Relaxed structures: BaSr2Ti3O9

In BaSr2Ti3O9, every Ti atom was replaced by Zr or Hf. Each began in the structure of BaSr2Ti3O9, and the atoms and the lattice relaxed within its symmetry.

BaSr2Zr3O9 (P-3m1), unstable to distortion according to a learned potential, relaxed in PBEsol:
{"group": "P-3m1", "cell": {"a": 5.866, "c": 7.182}, "sites": [["Ba", "1b", 0, 0, 0.5], ["O", "3f", 0, 0.5, 0.5], ["O", "6i", 0.1683, 0.3367, 0.8369], ["Sr", "2d", "1/3", "2/3", 0.1571], ["Zr", "1a", 0, 0, 0], ["Zr", "2d", "1/3", "2/3", 0.6659]]}

BaSr2Zr3O9 (P-3m1), held on the lattice of BaSr2Ti3O9, relaxed in PBEsol:
{"group": "P-3m1", "cell": {"a": 5.543, "c": 6.782}, "sites": [["Ba", "1b", 0, 0, 0.5], ["O", "3f", 0, 0.5, 0.5], ["O", "6i", 0.169, 0.338, 0.8382], ["Sr", "2d", "1/3", "2/3", 0.1619], ["Zr", "1a", 0, 0, 0], ["Zr", "2d", "1/3", "2/3", 0.6667]]}
